Relaxed structures: YNiSb

One point defect at a time was put into YNiSb: Sb vacancy; Ni-on-Sb antisite; Ne interstitial. The perfect cell has 24 atoms. Its lattice was held, and the atoms relaxed.

A neutral Sb vacancy in YNiSb (F-43m), 24-atom cell, relaxed in r2SCAN (VASP):
{"group": "F-43m", "cell": {"a": 12.666}, "sites": [["Ni", "16e", 0.1246, 0.1246, 0.6246], ["Ni", "16e", 0.1323, 0.1323, 0.1323], ["Sb", "4b", 0, 0, 0.5], ["Sb", "24g", 0.0016, 0.25, 0.75], ["Y", "4c", 0.25, 0.25, 0.25], ["Y", "4d", 0.25, 0.25, 0.75], ["Y", "24f", 0, 0, 0.2458]]}

A neutral Sb vacancy in YNiSb (F-43m), 24-atom cell, relaxed in PBEsol (VASP):
{"group": "F-43m", "cell": {"a": 12.544}, "sites": [["Ni", "16e", 0.1245, 0.1245, 0.6245], ["Ni", "16e", 0.1321, 0.1321, 0.1321], ["Sb", "4b", 0, 0, 0.5], ["Sb", "24g", 0.0017, 0.25, 0.75], ["Y", "4c", 0.25, 0.25, 0.25], ["Y", "4d", 0.25, 0.25, 0.75], ["Y", "24f", 0, 0, 0.2456]]}

A neutral Ni-on-Sb antisite in YNiSb (F-43m), 24-atom cell, spin-polarized, relaxed in r2SCAN (VASP):
{"group": "F-43m", "cell": {"a": 12.666}, "sites": [["Ni", "4a", 0, 0, 0], ["Ni", "16e", 0.125, 0.125, 0.625], ["Ni", "16e", 0.1266, 0.1266, 0.1266], ["Sb", "4b", 0, 0, 0.5], ["Sb", "24g", 0.0016, 0.25, 0.75], ["Y", "4c", 0.25, 0.25, 0.25], ["Y", "4d", 0.25, 0.25, 0.75], ["Y", "24f", 0, 0, 0.2456]]}

A neutral Ni-on-Sb antisite in YNiSb (F-43m), 24-atom cell, spin-polarized, relaxed in PBEsol (VASP) (doubtful):
{"group": "F-43m", "cell": {"a": 12.544}, "sites": [["Ni", "4a", 0, 0, 0], ["Ni", "16e", 0.1248, 0.1248, 0.6248], ["Ni", "16e", 0.1276, 0.1276, 0.1276], ["Sb", "4b", 0, 0, 0.5], ["Sb", "24g", 0.0018, 0.25, 0.75], ["Y", "4c", 0.25, 0.25, 0.25], ["Y", "4d", 0.25, 0.25, 0.75], ["Y", "24f", 0, 0, 0.2446]]}

A neutral Ne interstitial in YNiSb (F-43m), 24-atom cell, relaxed in r2SCAN (VASP):
{"group": "F-43m", "cell": {"a": 12.666}, "sites": [["Ne", "4a", 0, 0, 0], ["Ni", "4c", 0.25, 0.25, 0.25], ["Ni", "4d", 0.25, 0.25, 0.75], ["Ni", "24f", 0, 0, 0.2508], ["Sb", "16e", 0.1248, 0.1248, 0.6248], ["Sb", "16e", 0.1288, 0.1288, 0.1288], ["Y", "16e", 0.1238, 0.1238, 0.3762], ["Y", "16e", 0.1261, 0.1261, 0.8739]]}

A neutral Ne interstitial in YNiSb (F-43m), 24-atom cell, relaxed in PBEsol (VASP):
{"group": "F-43m", "cell": {"a": 12.544}, "sites": [["Ne", "4a", 0, 0, 0], ["Ni", "4c", 0.25, 0.25, 0.25], ["Ni", "4d", 0.25, 0.25, 0.75], ["Ni", "24f", 0, 0, 0.2507], ["Sb", "16e", 0.1247, 0.1247, 0.6247], ["Sb", "16e", 0.1287, 0.1287, 0.1287], ["Y", "16e", 0.1238, 0.1238, 0.3762], ["Y", "16e", 0.1262, 0.1262, 0.8738]]}
